Relaxed structures: TaAs

In TaAs, one As atom in 18 was replaced by Si, Pb or Bi. All runs used one cell of 36 atoms, in which the atoms and the lattice relaxed.

TaAs (I41md), relaxed in r2SCAN+rVV10:
{"group": "I4_1md", "cell": {"a": 3.429, "c": 11.716}, "sites": [["As", "4a", 0, 0, 0.5827], ["Ta", "4a", 0, 0, 0]]}

TaAs (I41md), relaxed in CAM-B3LYP+SOC:
{"group": "I4_1md", "cell": {"a": 3.437, "c": 11.722}, "sites": [["As", "4a", 0, 0, 0.5828], ["Ta", "4a", 0, 0, 0.9999]]}

Si substituting for As in TaAs (I41md), 1 in 18, relaxed in r2SCAN:
{"group": "Imm2", "cell": {"a": 10.295, "b": 10.35, "c": 11.702}, "sites": [["As", "2b", 0, 0.5, 0.6659], ["As", "4c", 0.1668, 0, 0.1649], ["As", "4c", 0.1672, 0.5, 0.4166], ["As", "4d", 0, 0.1659, 0.6666], ["As", "4d", 0, 0.3333, 0.916], ["As", "8e", 0.1667, 0.3334, 0.1661], ["As", "8e", 0.1669, 0.1668, 0.4156], ["Si", "2a", 0, 0, 0.9166], ["Ta", "2a", 0, 0, 0.333], ["Ta", "2b", 0, 0.5, 0.083], ["Ta", "4c", 0.1666, 0.5, 0.8335], ["Ta", "4c", 0.1668, 0, 0.583], ["Ta", "4d", 0, 0.1654, 0.082], ["Ta", "4d", 0, 0.3338, 0.3336], ["Ta", "8e", 0.1654, 0.1651, 0.8345], ["Ta", "8e", 0.1665, 0.333, 0.5832]]}

Si substituting for As in TaAs (I41md), 1 in 18, relaxed in PBEsol:
{"group": "Imm2", "cell": {"a": 10.26, "b": 10.309, "c": 11.569}, "sites": [["As", "2b", 0, 0.5, 0.6656], ["As", "4c", 0.1667, 0, 0.1645], ["As", "4c", 0.1673, 0.5, 0.4163], ["As", "4d", 0, 0.1658, 0.6664], ["As", "4d", 0, 0.3332, 0.9156], ["As", "8e", 0.1667, 0.3335, 0.1658], ["As", "8e", 0.1668, 0.1668, 0.4153], ["Si", "2a", 0, 0, 0.9162], ["Ta", "2a", 0, 0, 0.3333], ["Ta", "2b", 0, 0.5, 0.0832], ["Ta", "4c", 0.1666, 0.5, 0.8339], ["Ta", "4c", 0.1668, 0, 0.5832], ["Ta", "4d", 0, 0.1658, 0.0824], ["Ta", "4d", 0, 0.3338, 0.334], ["Ta", "8e", 0.1658, 0.1654, 0.8347], ["Ta", "8e", 0.1665, 0.3329, 0.5835]]}

Si substituting for As in TaAs (I41md), 1 in 18, relaxed in r2SCAN+rVV10:
{"group": "Imm2", "cell": {"a": 10.275, "b": 10.327, "c": 11.657}, "sites": [["As", "2b", 0, 0.5, 0.6659], ["As", "4c", 0.1668, 0, 0.1648], ["As", "4c", 0.1672, 0.5, 0.4165], ["As", "4d", 0, 0.1659, 0.6665], ["As", "4d", 0, 0.3333, 0.9159], ["As", "8e", 0.1667, 0.3335, 0.1661], ["As", "8e", 0.1668, 0.1668, 0.4156], ["Si", "2a", 0, 0, 0.9165], ["Ta", "2a", 0, 0, 0.333], ["Ta", "2b", 0, 0.5, 0.0831], ["Ta", "4c", 0.1666, 0.5, 0.8335], ["Ta", "4c", 0.1668, 0, 0.5831], ["Ta", "4d", 0, 0.1655, 0.0821], ["Ta", "4d", 0, 0.3338, 0.3337], ["Ta", "8e", 0.1654, 0.1653, 0.8345], ["Ta", "8e", 0.1665, 0.333, 0.5833]]}

Si substituting for As in TaAs (I41md), 1 in 18, relaxed in HSE06:
{"group": "Imm2", "cell": {"a": 10.294, "b": 10.303, "c": 11.653}, "sites": [["As", "2b", 0, 0.5, 0.6659], ["As", "4c", 0.1668, 0, 0.1649], ["As", "4c", 0.1671, 0.5, 0.4164], ["As", "4d", 0, 0.1658, 0.6666], ["As", "4d", 0, 0.3332, 0.9158], ["As", "8e", 0.1667, 0.3334, 0.1661], ["As", "8e", 0.1668, 0.1667, 0.4155], ["Si", "2a", 0, 0, 0.9164], ["Ta", "2a", 0, 0, 0.3329], ["Ta", "2b", 0, 0.5, 0.0832], ["Ta", "4c", 0.1666, 0.5, 0.8334], ["Ta", "4c", 0.1667, 0, 0.5833], ["Ta", "4d", 0, 0.1656, 0.0825], ["Ta", "4d", 0, 0.3337, 0.3335], ["Ta", "8e", 0.1656, 0.1652, 0.8343], ["Ta", "8e", 0.1665, 0.333, 0.5835]]}

Pb substituting for As in TaAs (I41md), 1 in 18, relaxed in r2SCAN:
{"group": "Imm2", "cell": {"a": 10.36, "b": 10.435, "c": 11.733}, "sites": [["As", "2b", 0, 0.5, 0.6651], ["As", "4c", 0.1647, 0, 0.165], ["As", "4c", 0.1688, 0.5, 0.4142], ["As", "4d", 0, 0.1691, 0.6682], ["As", "4d", 0, 0.3345, 0.9161], ["As", "8e", 0.1635, 0.1646, 0.4174], ["As", "8e", 0.1672, 0.3356, 0.1648], ["Pb", "2a", 0, 0, 0.9134], ["Ta", "2a", 0, 0, 0.3331], ["Ta", "2b", 0, 0.5, 0.0825], ["Ta", "4c", 0.1642, 0, 0.5844], ["Ta", "4c", 0.1673, 0.5, 0.8337], ["Ta", "4d", 0, 0.1744, 0.0889], ["Ta", "4d", 0, 0.3339, 0.3336], ["Ta", "8e", 0.1672, 0.3341, 0.5828], ["Ta", "8e", 0.1736, 0.177, 0.8315]]}

Pb substituting for As in TaAs (I41md), 1 in 18, relaxed in PBEsol:
{"group": "Imm2", "cell": {"a": 10.332, "b": 10.393, "c": 11.586}, "sites": [["As", "2b", 0, 0.5, 0.6649], ["As", "4c", 0.1642, 0, 0.1643], ["As", "4c", 0.1691, 0.5, 0.4139], ["As", "4d", 0, 0.1695, 0.6683], ["As", "4d", 0, 0.3347, 0.9155], ["As", "8e", 0.1631, 0.1645, 0.4174], ["As", "8e", 0.1672, 0.3358, 0.1643], ["Pb", "2a", 0, 0, 0.9122], ["Ta", "2a", 0, 0, 0.3334], ["Ta", "2b", 0, 0.5, 0.0827], ["Ta", "4c", 0.1638, 0, 0.5852], ["Ta", "4c", 0.1675, 0.5, 0.834], ["Ta", "4d", 0, 0.1746, 0.0889], ["Ta", "4d", 0, 0.334, 0.3338], ["Ta", "8e", 0.1673, 0.3342, 0.5833], ["Ta", "8e", 0.1739, 0.1774, 0.8319]]}

Pb substituting for As in TaAs (I41md), 1 in 18, relaxed in r2SCAN+rVV10:
{"group": "Imm2", "cell": {"a": 10.335, "b": 10.413, "c": 11.687}, "sites": [["As", "2b", 0, 0.5, 0.6651], ["As", "4c", 0.1647, 0, 0.1649], ["As", "4c", 0.1689, 0.5, 0.4142], ["As", "4d", 0, 0.1691, 0.6682], ["As", "4d", 0, 0.3345, 0.916], ["As", "8e", 0.1635, 0.1646, 0.4174], ["As", "8e", 0.1672, 0.3357, 0.1647], ["Pb", "2a", 0, 0, 0.9134], ["Ta", "2a", 0, 0, 0.3331], ["Ta", "2b", 0, 0.5, 0.0826], ["Ta", "4c", 0.1642, 0, 0.5845], ["Ta", "4c", 0.1674, 0.5, 0.8339], ["Ta", "4d", 0, 0.1743, 0.0889], ["Ta", "4d", 0, 0.3339, 0.3336], ["Ta", "8e", 0.1672, 0.3341, 0.5828], ["Ta", "8e", 0.1735, 0.177, 0.8316]]}

Pb substituting for As in TaAs (I41md), 1 in 18, relaxed in HSE06:
{"group": "Imm2", "cell": {"a": 10.341, "b": 10.373, "c": 11.723}, "sites": [["As", "2b", 0, 0.5, 0.6655], ["As", "4c", 0.1651, 0, 0.1655], ["As", "4c", 0.1687, 0.5, 0.4143], ["As", "4d", 0, 0.1692, 0.6679], ["As", "4d", 0, 0.3341, 0.9162], ["As", "8e", 0.1636, 0.1648, 0.4173], ["As", "8e", 0.1671, 0.3355, 0.1648], ["Pb", "2a", 0, 0, 0.9136], ["Ta", "2a", 0, 0, 0.3335], ["Ta", "2b", 0, 0.5, 0.0827], ["Ta", "4c", 0.1643, 0, 0.5845], ["Ta", "4c", 0.1672, 0.5, 0.8338], ["Ta", "4d", 0, 0.1734, 0.089], ["Ta", "4d", 0, 0.334, 0.3332], ["Ta", "8e", 0.1672, 0.334, 0.5828], ["Ta", "8e", 0.1733, 0.1763, 0.8312]]}

Bi substituting for As in TaAs (I41md), 1 in 18, relaxed in r2SCAN:
{"group": "Imm2", "cell": {"a": 10.362, "b": 10.389, "c": 11.813}, "sites": [["As", "2b", 0, 0.5, 0.6657], ["As", "4c", 0.1655, 0, 0.1668], ["As", "4c", 0.1678, 0.5, 0.414], ["As", "4d", 0, 0.1697, 0.6673], ["As", "4d", 0, 0.3341, 0.9165], ["As", "8e", 0.1637, 0.1649, 0.4176], ["As", "8e", 0.1672, 0.3353, 0.1647], ["Bi", "2a", 0, 0, 0.9139], ["Ta", "2a", 0, 0, 0.3338], ["Ta", "2b", 0, 0.5, 0.0828], ["Ta", "4c", 0.1643, 0, 0.5842], ["Ta", "4c", 0.1671, 0.5, 0.8339], ["Ta", "4d", 0, 0.1737, 0.0897], ["Ta", "4d", 0, 0.3335, 0.333], ["Ta", "8e", 0.1672, 0.3343, 0.5827], ["Ta", "8e", 0.1738, 0.1767, 0.8303]]}

Bi substituting for As in TaAs (I41md), 1 in 18, relaxed in PBEsol:
{"group": "Imm2", "cell": {"a": 10.32, "b": 10.37, "c": 11.65}, "sites": [["As", "2b", 0, 0.5, 0.6655], ["As", "4c", 0.1653, 0, 0.1663], ["As", "4c", 0.1681, 0.5, 0.4136], ["As", "4d", 0, 0.1701, 0.6672], ["As", "4d", 0, 0.3342, 0.9161], ["As", "8e", 0.1634, 0.1647, 0.4175], ["As", "8e", 0.1672, 0.3355, 0.1643], ["Bi", "2a", 0, 0, 0.9131], ["Ta", "2a", 0, 0, 0.3337], ["Ta", "2b", 0, 0.5, 0.0832], ["Ta", "4c", 0.1639, 0, 0.5852], ["Ta", "4c", 0.1673, 0.5, 0.8339], ["Ta", "4d", 0, 0.1736, 0.0902], ["Ta", "4d", 0, 0.3336, 0.3331], ["Ta", "8e", 0.1673, 0.3344, 0.5832], ["Ta", "8e", 0.1737, 0.1769, 0.8305]]}

Bi substituting for As in TaAs (I41md), 1 in 18, relaxed in r2SCAN+rVV10:
{"group": "Imm2", "cell": {"a": 10.338, "b": 10.365, "c": 11.765}, "sites": [["As", "2b", 0, 0.5, 0.6657], ["As", "4c", 0.1655, 0, 0.1667], ["As", "4c", 0.1679, 0.5, 0.414], ["As", "4d", 0, 0.1697, 0.6672], ["As", "4d", 0, 0.3341, 0.9164], ["As", "8e", 0.1637, 0.1649, 0.4176], ["As", "8e", 0.1672, 0.3354, 0.1646], ["Bi", "2a", 0, 0, 0.9138], ["Ta", "2a", 0, 0, 0.3338], ["Ta", "2b", 0, 0.5, 0.0829], ["Ta", "4c", 0.1642, 0, 0.5844], ["Ta", "4c", 0.1671, 0.5, 0.8339], ["Ta", "4d", 0, 0.1736, 0.0897], ["Ta", "4d", 0, 0.3335, 0.3331], ["Ta", "8e", 0.1672, 0.3343, 0.5828], ["Ta", "8e", 0.1737, 0.1767, 0.8304]]}

Bi substituting for As in TaAs (I41md), 1 in 18, relaxed in HSE06:
{"group": "Imm2", "cell": {"a": 10.342, "b": 10.395, "c": 11.696}, "sites": [["As", "2b", 0, 0.5, 0.6655], ["As", "4c", 0.1654, 0, 0.1666], ["As", "4c", 0.1679, 0.5, 0.414], ["As", "4d", 0, 0.1697, 0.667], ["As", "4d", 0, 0.3342, 0.9163], ["As", "8e", 0.1637, 0.1649, 0.4175], ["As", "8e", 0.1671, 0.3354, 0.1645], ["Bi", "2a", 0, 0, 0.9136], ["Ta", "2a", 0, 0, 0.334], ["Ta", "2b", 0, 0.5, 0.0828], ["Ta", "4c", 0.1644, 0, 0.5845], ["Ta", "4c", 0.1672, 0.5, 0.8341], ["Ta", "4d", 0, 0.1736, 0.0896], ["Ta", "4d", 0, 0.3336, 0.3333], ["Ta", "8e", 0.1673, 0.3343, 0.5829], ["Ta", "8e", 0.1734, 0.1764, 0.8307]]}

Bi substituting for As in TaAs (I41md), 1 in 18, relaxed in CAM-B3LYP+SOC:
{"group": "Imm2", "cell": {"a": 10.341, "b": 10.378, "c": 11.831}, "sites": [["As", "2b", 0, 0.5, 0.6656], ["As", "4c", 0.1656, 0, 0.1668], ["As", "4c", 0.1674, 0.5, 0.4143], ["As", "4d", 0, 0.1694, 0.6674], ["As", "4d", 0, 0.3342, 0.9167], ["As", "8e", 0.164, 0.1647, 0.4176], ["As", "8e", 0.1671, 0.3353, 0.1651], ["Bi", "2a", 0, 0, 0.9142], ["Ta", "2a", 0, 0, 0.3335], ["Ta", "2b", 0, 0.5, 0.0829], ["Ta", "4c", 0.1647, 0, 0.5841], ["Ta", "4c", 0.167, 0.5, 0.8334], ["Ta", "4d", 0, 0.1734, 0.0892], ["Ta", "4d", 0, 0.3333, 0.3331], ["Ta", "8e", 0.1672, 0.3338, 0.5824], ["Ta", "8e", 0.1735, 0.1761, 0.8304]]}
